Computed properties of Ta6SeS (Pm-3)

Ta6SeS was built from Nb3Te (Pm-3n) by replacing Te by Se, then replacing Nb by Ta, then replacing 50% of the Se by S in an ordered pattern.

Method
The geometry is from r2SCAN (our DFT code, 500 eV cutoff) under symmetry constraints. Values from the hybrid HSE06 (our DFT code) and PBEsol (our DFT code) follow a separate relaxation.

Computing times, on virtual CPUs of a shared AMD EPYC server
Method | k-points | One run
r2SCAN (our DFT code) | 7×7×7 | 32 s on 1 CPU
r2SCAN (VASP) | 7×7×7 | not given
PBEsol (our DFT code) | 7×7×7 | 17 s on 1 CPU
r2SCAN+SOC (our DFT code) | 7×7×7 | 51 s on 1 CPU
OFR2 (VASP) | 7×7×7 | not given
HSE06 (our DFT code) | 6×6×6 | 37 s on 4 CPUs
One run is the wall time to compute the 8-atom cell from scratch, at fixed geometry with those k-points, plus any analysis of its bands, orbitals and charges, which differs between methods.

A machine-learned potential finds that this structure, once disturbed, distorts and gains at least 6 meV per atom. The formation energy's elemental references include the S8 molecule. HSE06 tends to make a metal's bands too wide and its moments too large, so a GGA is often nearer to measurement. The density of states is a broadened average over interpolated bands, and can be 20% or more from the value at the Fermi level itself.

Structure
The crystal is cubic (Pm-3). Its primitive cell in extended XYZ format, in Å:
8
Lattice="5.1204 0 0 0 5.1204 0 0 0 5.1204" pbc="T T T"
Ta 1.277 0 2.56
Ta 3.843 0 2.56
Ta 2.56 3.843 0
Ta 2.56 1.277 0
Ta 0 2.56 3.843
Ta 0 2.56 1.277
S 0 0 0
Se 2.56 2.56 2.56

Stability
At 0 K, r2SCAN finds it unstable, with imaginary vibration at the zone centre (down to 64i cm⁻¹). In r2SCAN it is unstable against its elements.

Properties
Formation energy (eV/atom): r2SCAN gives 0.035, HSE06 gives −0.001, PBEsol gives −0.020
Volume per atom (Å³): r2SCAN gives 16.78, HSE06 gives 16.71, PBEsol gives 16.45
Bulk modulus (GPa): HSE06 gives 195, PBEsol gives 194
Density of states within 0.4 eV of E_F (states/eV per atom): r2SCAN gives 0.45, HSE06 gives 0.38, PBEsol gives 0.51

It has no band gap in r2SCAN, and the states at the Fermi level are mainly Ta d. It has none in HSE06 either.